Relaxed structures: ScAlGe

In ScAlGe, every Ge atom was replaced by Si, Ga or Sn. Each began in the structure of ScAlGe, and the atoms and the lattice relaxed within its symmetry.

ScAlGe (I4/mmm), relaxed in SG4 (VASP):
{"group": "I4/mmm", "cell": {"a": 3.924, "c": 13.689}, "sites": [["Al", "4c", 0, 0.5, 0], ["Ge", "4e", 0, 0, 0.3605], ["Sc", "4e", 0, 0, 0.1621]]}

ScAlGe (I4/mmm), relaxed in LDA (CP2K):
{"group": "I4/mmm", "cell": {"a": 3.881, "c": 13.499}, "sites": [["Al", "4c", 0, 0.5, 0], ["Ge", "4e", 0, 0, 0.3593], ["Sc", "4e", 0, 0, 0.1607]]}

ScAlSi (I4/mmm), relaxed in PBEsol (our DFT code):
{"group": "I4/mmm", "cell": {"a": 3.872, "c": 13.542}, "sites": [["Al", "4c", 0, 0.5, 0], ["Sc", "4e", 0, 0, 0.1645], ["Si", "4e", 0, 0, 0.3637]]}

ScAlSi (I4/mmm), relaxed in SG4 (VASP):
{"group": "I4/mmm", "cell": {"a": 3.87, "c": 13.559}, "sites": [["Al", "4c", 0, 0.5, 0], ["Sc", "4e", 0, 0, 0.1652], ["Si", "4e", 0, 0, 0.3644]]}

ScAlSi (I4/mmm), relaxed in LDA (CP2K):
{"group": "I4/mmm", "cell": {"a": 3.834, "c": 13.382}, "sites": [["Al", "4c", 0, 0.5, 0], ["Sc", "4e", 0, 0, 0.1635], ["Si", "4e", 0, 0, 0.3631]]}

ScAlGa (I4/mmm), relaxed in PBEsol (our DFT code):
{"group": "I4/mmm", "cell": {"a": 3.936, "c": 13.869}, "sites": [["Al", "4c", 0, 0.5, 0], ["Ga", "4e", 0, 0, 0.3625], ["Sc", "4e", 0, 0, 0.1626]]}

ScAlGa (I4/mmm), relaxed in SG4 (VASP):
{"group": "I4/mmm", "cell": {"a": 3.939, "c": 13.898}, "sites": [["Al", "4c", 0, 0.5, 0], ["Ga", "4e", 0, 0, 0.3631], ["Sc", "4e", 0, 0, 0.1632]]}

ScAlGa (I4/mmm), relaxed in LDA (CP2K):
{"group": "I4/mmm", "cell": {"a": 3.89, "c": 13.696}, "sites": [["Al", "4c", 0, 0.5, 0], ["Ga", "4e", 0, 0, 0.3623], ["Sc", "4e", 0, 0, 0.1624]]}

ScAlSn (I4/mmm), relaxed in PBEsol (our DFT code):
{"group": "I4/mmm", "cell": {"a": 4.165, "c": 14.201}, "sites": [["Al", "4c", 0, 0.5, 0], ["Sc", "4e", 0, 0, 0.1458], ["Sn", "4e", 0, 0, 0.3507]]}

ScAlSn (I4/mmm), relaxed in SG4 (VASP):
{"group": "I4/mmm", "cell": {"a": 4.166, "c": 14.207}, "sites": [["Al", "4c", 0, 0.5, 0], ["Sc", "4e", 0, 0, 0.1465], ["Sn", "4e", 0, 0, 0.3513]]}

ScAlSn (I4/mmm), relaxed in LDA (CP2K):
{"group": "I4/mmm", "cell": {"a": 4.115, "c": 14.021}, "sites": [["Al", "4c", 0, 0.5, 0], ["Sc", "4e", 0, 0, 0.1461], ["Sn", "4e", 0, 0, 0.351]]}

ScAlSi (I4/mmm), held on the lattice of ScAlGe, relaxed in r2SCAN (our DFT code):
{"group": "I4/mmm", "cell": {"a": 3.95, "c": 13.733}, "sites": [["Al", "4c", 0, 0.5, 0], ["Sc", "4e", 0, 0, 0.1638], ["Si", "4e", 0, 0, 0.3649]]}

ScAlSi (I4/mmm), held on the lattice of ScAlGe, relaxed in PBEsol (our DFT code):
{"group": "I4/mmm", "cell": {"a": 3.925, "c": 13.669}, "sites": [["Al", "4c", 0, 0.5, 0], ["Sc", "4e", 0, 0, 0.164], ["Si", "4e", 0, 0, 0.3637]]}

ScAlSi (I4/mmm), held on the lattice of ScAlGe, relaxed in SG4 (VASP):
{"group": "I4/mmm", "cell": {"a": 3.924, "c": 13.689}, "sites": [["Al", "4c", 0, 0.5, 0], ["Sc", "4e", 0, 0, 0.1648], ["Si", "4e", 0, 0, 0.3645]]}

ScAlSi (I4/mmm), held on the lattice of ScAlGe, relaxed in LDA (CP2K):
{"group": "I4/mmm", "cell": {"a": 3.882, "c": 13.495}, "sites": [["Al", "4c", 0, 0.5, 0], ["Sc", "4e", 0, 0, 0.1631], ["Si", "4e", 0, 0, 0.3631]]}
